Relaxed structures: Sc5AlN6

Biaxial strain was applied to Sc5AlN6 in the (001) plane. Positive strain is tensile. Indices refer to the conventional cell of the ordered crystal (C2/m). On the cubic axes of the simpler crystal in which Al and Sc aren't told apart, (001) is of the type {210}. The atoms and the rest of the lattice relaxed, so that the only stress is the imposed one.

Sc5AlN6 (C2/m), relaxed in PBE (GPAW):
{"group": "C2/m", "cell": {"a": 9.924, "b": 4.469, "c": 6.28, "beta": 108.38}, "sites": [["Al", "2c", 0, 0, 0.5], ["N", "2b", 0, 0.5, 0], ["N", "2d", 0, 0.5, 0.5], ["N", "4i", 0.1616, 0, 0.3384], ["N", "4i", 0.1623, 0, 0.8236], ["Sc", "2a", 0, 0, 0], ["Sc", "4i", 0.166, 0.5, 0.8297], ["Sc", "4i", 0.1663, 0.5, 0.3357]]}

Sc5AlN6 (C2/m), -2% biaxial strain in the (001) plane, relaxed in PBE (GPAW):
{"group": "C2/m", "cell": {"a": 9.726, "b": 4.38, "c": 6.324, "beta": 107.68}, "sites": [["Al", "2c", 0, 0, 0.5], ["N", "2b", 0, 0.5, 0], ["N", "2d", 0, 0.5, 0.5], ["N", "4i", 0.1608, 0, 0.3397], ["N", "4i", 0.1633, 0, 0.8251], ["Sc", "2a", 0, 0, 0], ["Sc", "4i", 0.1662, 0.5, 0.8292], ["Sc", "4i", 0.1664, 0.5, 0.3359]]}

Sc5AlN6 (C2/m), -1% biaxial strain in the (001) plane, relaxed in PBE (GPAW):
{"group": "C2/m", "cell": {"a": 9.825, "b": 4.425, "c": 6.3, "beta": 108.0}, "sites": [["Al", "2c", 0, 0, 0.5], ["N", "2b", 0, 0.5, 0], ["N", "2d", 0, 0.5, 0.5], ["N", "4i", 0.1611, 0, 0.3391], ["N", "4i", 0.1629, 0, 0.8244], ["Sc", "2a", 0, 0, 0], ["Sc", "4i", 0.1661, 0.5, 0.8294], ["Sc", "4i", 0.1664, 0.5, 0.3358]]}

Sc5AlN6 (C2/m), +1% biaxial strain in the (001) plane, relaxed in PBE (GPAW):
{"group": "C2/m", "cell": {"a": 10.023, "b": 4.514, "c": 6.263, "beta": 108.8}, "sites": [["Al", "2c", 0, 0, 0.5], ["N", "2b", 0, 0.5, 0], ["N", "2d", 0, 0.5, 0.5], ["N", "4i", 0.1617, 0, 0.8227], ["N", "4i", 0.1622, 0, 0.3377], ["Sc", "2a", 0, 0, 0], ["Sc", "4i", 0.1658, 0.5, 0.8299], ["Sc", "4i", 0.1664, 0.5, 0.3356]]}

Sc5AlN6 (C2/m), +2% biaxial strain in the (001) plane, relaxed in PBE (GPAW):
{"group": "C2/m", "cell": {"a": 10.123, "b": 4.559, "c": 6.251, "beta": 109.27}, "sites": [["Al", "2c", 0, 0, 0.5], ["N", "2b", 0, 0.5, 0], ["N", "2d", 0, 0.5, 0.5], ["N", "4i", 0.1609, 0, 0.8216], ["N", "4i", 0.1629, 0, 0.3368], ["Sc", "2a", 0, 0, 0], ["Sc", "4i", 0.1656, 0.5, 0.83], ["Sc", "4i", 0.1664, 0.5, 0.3356]]}

Sc5AlN6 (C2/m), +2% biaxial strain in the (001) plane, other dimensions held, relaxed in PBE (GPAW):
{"group": "C2/m", "cell": {"a": 10.122, "b": 4.559, "c": 6.293, "beta": 108.72}, "sites": [["Al", "2c", 0, 0, 0.5], ["N", "2b", 0, 0.5, 0], ["N", "2d", 0, 0.5, 0.5], ["N", "4i", 0.1615, 0, 0.8225], ["N", "4i", 0.1625, 0, 0.3374], ["Sc", "2a", 0, 0, 0], ["Sc", "4i", 0.1653, 0.5, 0.8295], ["Sc", "4i", 0.1665, 0.5, 0.3356]]}
